Relaxed structures: BN

In BN, a fraction x of the N atoms was replaced by As. Every composition used one cell of 8 atoms with 4 of these sites, and the atoms and the lattice relaxed.

BN (F-43m), relaxed in revPBE (Quantum ESPRESSO):
{"group": "F-43m", "cell": {"a": 3.631}, "sites": [["B", "4a", 0, 0, 0], ["N", "4d", 0.25, 0.25, 0.75]]}

B4AsN3 (P-43m), relaxed in PBEsol (VASP):
{"group": "P-43m", "cell": {"a": 3.946}, "sites": [["As", "1a", 0, 0, 0], ["B", "4e", 0.2744, 0.2744, 0.2744], ["N", "3c", 0, 0.5, 0.5]]}

B4AsN3 (P-43m), relaxed in revPBE (Quantum ESPRESSO):
{"group": "P-43m", "cell": {"a": 3.983}, "sites": [["As", "1a", 0, 0, 0], ["B", "4e", 0.2739, 0.2739, 0.2739], ["N", "3c", 0, 0.5, 0.5]]}

B2AsN (P-4m2), relaxed in PBEsol (VASP):
{"group": "P-4m2", "cell": {"a": 2.973, "c": 4.278}, "sites": [["As", "1b", 0.5, 0.5, 0], ["B", "2g", 0, 0.5, 0.3056], ["N", "1d", 0, 0, 0.5]]}

B4As3N (P-43m), relaxed in PBEsol (VASP):
{"group": "P-43m", "cell": {"a": 4.504}, "sites": [["As", "3d", 0, 0, 0.5], ["B", "4e", 0.2809, 0.2809, 0.7191], ["N", "1b", 0.5, 0.5, 0.5]]}

BAs (F-43m), relaxed in revPBE (Quantum ESPRESSO):
{"group": "F-43m", "cell": {"a": 4.836}, "sites": [["As", "4d", 0.25, 0.25, 0.75], ["B", "4a", 0, 0, 0]]}
